Relaxed structures: La3Ru2Sn7

One point defect at a time was put into La3Ru2Sn7: Sn-on-Ru antisite; La vacancy (next to 4 Ru and 10 Sn); La interstitial. The perfect cell has 24 atoms. Its lattice was held, and the atoms relaxed.

La3Ru2Sn7 (P2/m), relaxed in PBEsol:
{"group": "P2/m", "cell": {"a": 4.678, "b": 4.642, "c": 14.065, "beta": 99.56}, "sites": [["La", "1a", 0, 0, 0], ["La", "2n", 0.3164, 0.5, 0.6355], ["Ru", "2m", 0.1255, 0, 0.2539], ["Sn", "1e", 0.5, 0.5, 0], ["Sn", "2m", 0.2191, 0, 0.4381], ["Sn", "2m", 0.4145, 0, 0.8267], ["Sn", "2n", 0.0864, 0.5, 0.1727]]}

A neutral Sn-on-Ru antisite in La3Ru2Sn7 (P2/m), 24-atom cell, relaxed in PBEsol:
24
Lattice="4.6785 4.6422 -0.0018 4.6785 -4.6422 -0.0018 -2.3404 0 -13.8687" pbc="T T T"
Sn 2.334 -2.284 -11.6
Sn 0.039 0 -11.597
Sn 4.631 0 -11.594
Sn 2.334 2.284 -11.6
Ru 2.332 0 -10.365
Sn 7.016 0 -9.934
La 4.674 -2.315 -8.826
La 4.674 2.315 -8.826
Sn 2.321 0 -7.813
Sn 7.03 0 -7.275
Sn 4.515 0 -6.057
Sn 0.163 0 -6.002
La 2.344 -2.338 -4.966
La 2.344 2.338 -4.966
Ru 0.001 0 -3.476
Ru 4.686 0 -3.55
Sn 4.682 -2.312 -2.417
Sn 2.353 0 -2.433
Sn 7.013 0 -2.427
Sn 4.682 2.312 -2.417
Sn 2.339 -2.317 -0.202
Sn 2.339 2.317 -0.202
La -0.003 0 -0.058
La 4.68 0 -0.12

A neutral La vacancy (next to 4 Ru and 10 Sn) in La3Ru2Sn7 (P2/m), 24-atom cell, relaxed in PBEsol:
23
Lattice="4.6785 4.6422 -0.0018 4.6785 -4.6422 -0.0018 -2.3404 0 -13.8687" pbc="T T T"
La 2.33 0.008 -13.861
La 7.008 -0.008 -13.862
Sn 2.348 -2.321 -11.551
Sn 0.004 0.024 -11.468
Sn 4.682 -0.024 -11.47
Sn 2.321 2.321 -11.387
Ru 2.345 -0.042 -10.315
Ru 7.024 0.042 -10.317
La 4.804 2.321 -8.87
La 4.519 -2.321 -8.83
Sn 7.018 -0.274 -7.776
Sn 2.34 0.274 -7.774
Sn 0.178 -0.574 -6.007
Sn 4.857 0.574 -6.009
La 2.104 2.321 -5.041
Ru 4.677 -0.052 -3.541
Ru -0.001 0.052 -3.539
Sn 4.634 2.321 -2.554
Sn 2.328 -0.005 -2.454
Sn 7.007 0.005 -2.455
Sn 4.667 -2.321 -2.318
Sn 2.338 2.321 -0.013
Sn 7.002 2.321 -0.002

A neutral La interstitial in La3Ru2Sn7 (P2/m), 24-atom cell, relaxed in PBEsol:
25
Lattice="4.6785 4.6422 -0.0018 4.6785 -4.6422 -0.0018 -2.3404 0 -13.8687" pbc="T T T"
Sn 0.02 2.198 -13.69
Sn 2.229 -2.362 -11.62
Sn 4.697 0.109 -11.636
Sn 0.003 0.01 -11.401
Sn 2.369 2.306 -11.435
Ru 2.418 -0.086 -10.364
Ru 6.985 0.018 -10.361
La 4.312 -1.843 -9.057
La 4.862 2.351 -8.948
Sn 2.103 0.78 -7.962
Sn 7.088 -0.209 -7.821
Sn 4.631 0.222 -6.217
Sn 0.949 -1.055 -6.121
La 4.263 -2.964 -6.005
La 2.605 2.565 -5.066
La 6.756 1.776 -4.095
Ru -0.056 -0.17 -3.743
Ru 4.717 -0.194 -3.632
Sn 2.32 0.003 -2.543
Sn 4.844 -2.513 -2.43
Sn 4.37 2.144 -2.277
Sn 7.014 -0.478 -2.184
La 4.665 -0.114 -0.018
Sn 7.008 2.242 -0.029
La 4.724 4.547 -0.028
